Hf2Ir2Co2InSn (P-4m2)

This crystal was built from HfIrCoIn (F-43m) by replacing 50% of the In by Zn in an ordered pattern, then replacing Zn by Sn.

r2SCAN: meta-GGA DFT (VASP), gave the structure
PBEsol: plane-wave DFT (VASP), relaxed for itself
PBEsol+SOC: plane-wave DFT (VASP), at the r2SCAN geometry

Computing times, on virtual CPUs of a shared Intel Xeon server
Method | k-points | One run
r2SCAN (VASP) | 9×9×6 | not given
PBEsol (VASP) | 9×9×6 | not given
PBEsol+SOC (VASP) | 9×9×6 | not given
PBEsol+DMFT (w2dynamics) | 8×8×6 | 7.5 min on 8 CPUs
One run is the wall time to compute the 8-atom cell from scratch, at fixed geometry with those k-points, plus any analysis of its bands, orbitals and charges, which differs between methods. DMFT's k-points and times are for primitive cells, which can have fewer atoms, and one run covers its bands and all the iterations of its loop.

r2SCAN tends to overstate a metal's moments. Optical values are for the mean permittivity over polarisations, from direct transitions, broadened by 0.1 eV or more, and lack excitons, local fields and phonons. They have a k-mesh of their own (14×14×10), which can leave them a few per cent off. Free electrons have Gaussian fillings of 0.2 eV here, and an assumed damping of 0.1 eV. In tests on known metals, the reflectance of orange or red light was typically 5 points off, but up to 30 in coloured ones such as copper and gold. Bulk Hf2Ir2Co2InSn was computed with parallel spins. At its relaxed geometry under PBEsol, the lower of two antiparallel starts ends within 15 meV per magnetic atom, so the true order is left open. That test may not hold for r2SCAN, which finds much larger moments.

data_Hf2Ir2Co2InSn
_symmetry_space_group_name_H-M 'P-4m2'
_symmetry_Int_Tables_number 115
_cell_length_a 4.521
_cell_length_b 4.521
_cell_length_c 6.382
_cell_angle_alpha 90
_cell_angle_beta 90
_cell_angle_gamma 90
loop_
_atom_site_label
_atom_site_fract_x
_atom_site_fract_y
_atom_site_fract_z
Co1 0.5 0 0.2497
Sn1 0 0 0.5
In1 0.5 0.5 0
Hf1 0 0 0
Hf2 0.5 0.5 0.5
Ir1 0 0.5 0.2537

At 0 K, the machine-learned potential PET-OMat-S finds no imaginary vibration in a supercell of 64 atoms.

Property | r2SCAN | PBEsol | PBEsol+SOC
Formation energy (eV/atom) | −0.621 | −0.515 | n/a
Spin moment per atom (μB) | 0.38 | 0.37 | 0.37
Volume per atom (Å³) | 16.31 | 15.91 | n/a
Reflectance at 589 nm (%) | 43.5 | 49.0 | n/a
Refractive index at 589 nm | 4.53 | 4.05 | n/a

It has no band gap in r2SCAN, and the states at the Fermi level are mainly Co d, Hf d and Ir d. Dynamical mean-field theory (PBEsol+DMFT in w2dynamics; U = 7.3 eV and J = 0.88 eV on Co d) describes the paramagnet at 600 K. Such results depend on U and J. The paramagnet is a bad metal, in which d electrons of Co scatter too strongly to form quasiparticles, so it has no mass enhancement. It has unscreened d moments of up to 1.1 μB.